Tetragonal CdSnO2Br2 from first principles

This crystal was derived from PbSnO2Br2 (P4mm; itself made from BiOCl by substitution) by replacing Pb by Cd.

Method
The geometry is from r2SCAN+rVV10 (VASP, 520 eV cutoff) under symmetry constraints. Values from rev-vdW-DF2 (VASP) follow a separate relaxation.

Computing times, on virtual CPUs of a shared Intel Xeon server
Method | k-points | One run
r2SCAN+rVV10 (VASP) | 9×9×4 | 4 min on 1 CPU
rev-vdW-DF2 (VASP) | 9×9×4 | 1.7 min on 1 CPU
SCAN (VASP) | 9×9×4 | 5.1 min on 1 CPU
One run is the wall time to compute the 6-atom cell from scratch, at fixed geometry with those k-points, plus any analysis of its bands, orbitals and charges, which differs between methods.

A machine-learned potential finds that this structure, once disturbed, distorts and gains at least 185 meV per atom. The formation energy's elemental references include the Br2 molecule.

Properties
Method | Formation energy (eV/atom) | Volume per atom (Å³)
r2SCAN+rVV10 | −1.191 | 19.26
rev-vdW-DF2 | −1.085 | 19.55

It has no band gap in r2SCAN+rVV10.

Structure
Tetragonal, P4mm (No. 99), with a = 3.738 Å, c = 8.270 Å
O 2c (0, 1/2, 0.985)
Br 1b (1/2, 1/2, 0.660), 1a (0, 0, 0.323)
Sn 1a (0, 0, 0.887)
Cd 1b (1/2, 1/2, 0.160)

Cd has 4 Br at 2.97 and 4 O at 2.36 Å; Sn has 4 Br at 3.24 and 4 O at 2.04 Å.